Tetragonal RuCo2AlC from first principles

The starting structure is a calculated one from the Alexandria database (agm001661700).

How was it computed?
The geometry is from PBEsol (VASP, 520 eV cutoff) under symmetry constraints. Values from the machine-learned potential MACE-MPA-0 follow a separate relaxation.

Computing times, on virtual CPUs of a shared Intel Xeon server
Method | k-points | One run
PBEsol (VASP) | 10×10×9 | not given
r2SCAN (GPAW) | 10×10×9 | 4.1 min on 8 CPUs
MACE-MPA-0 | n/a | under 1 s on 1 CPU
PBEsol+DMFT (w2dynamics) | 16×16×16 | not given
One run is the wall time to compute the 5-atom cell from scratch, at fixed geometry with those k-points, plus any analysis of its bands, orbitals and charges, which differs between methods. DMFT's k-points and times are for primitive cells, which can have fewer atoms, and one run covers its bands and all the iterations of its loop.

The formation energy's elemental references include diamond-cubic C. The orbital moments come from the runs for the magnetic anisotropy, which add spin-orbit coupling to each method's collinear density on a finer k-mesh than the one listed (in the first method, 17×17×16), with the spins along the crystal's main axis of symmetry. The element is Co. Such a moment is a mean over its atoms, is positive along an atom's spin, and counts only what lies near the atom, in a way that differs between programs. In tests, PBEsol's were about right for Ni, but 25 to 40% below the measured ones for Fe and Co. Bulk RuCo2AlC was computed with parallel spins. At its relaxed geometry under PBEsol, the lower of two antiparallel starts ends within 15 meV per magnetic atom, so the true order is left open. A review of the runs doubts the spin moment per atom from LDA (GPAW), as the smearing may have much effect on the result.

Where are the atoms?
The crystal is tetragonal (P4/mmm). Its primitive cell in POSCAR format:
RuCo2AlC
1.0
3.7054 0 0
0 3.7054 0
0 0 3.9537
C Al Co Ru
1 1 2 1
Direct
0 0 0.5
0.5 0.5 0
0 0.5 0.5
0.5 0 0.5
0 0 0

What is known of its stability?
At 0 K, PBEsol finds no imaginary vibration at the zone centre, though MACE-MPA-0 finds it unstable, with imaginary vibration in a supercell of 40 atoms (down to 84i cm⁻¹).

What does the calculation predict?
Method | Formation energy (eV/atom) | Spin moment per atom (μB) | Volume per atom (Å³) | Orbital moment of the most magnetic element (μB)
PBEsol | −0.245 | 0.16 | 10.86 | −0.004
MACE-MPA-0 | −0.198 | n/a | 11.18 | n/a

It has no band gap in PBEsol, and the states at the Fermi level are mainly Co d and Ru d. LDA in the program GPAW disagrees on the spin moment per atom, giving 0.00 μB. The hybrid HSE06 in the program VASP has no result, as it failed a test of convergence. RPA@PBEsol in the program VASP has no result, as its orbitals don't keep the cell's spin state. Dynamical mean-field theory (PBEsol+DMFT in w2dynamics; U = 7.3 eV and J = 0.88 eV on Co d; U = 4.7 eV and J = 0.62 eV on Ru d) describes the paramagnet at 600 K. Such results depend on U and J. The paramagnet is a Fermi liquid. It has a mass enhancement of 1.6 and no large unscreened d moment.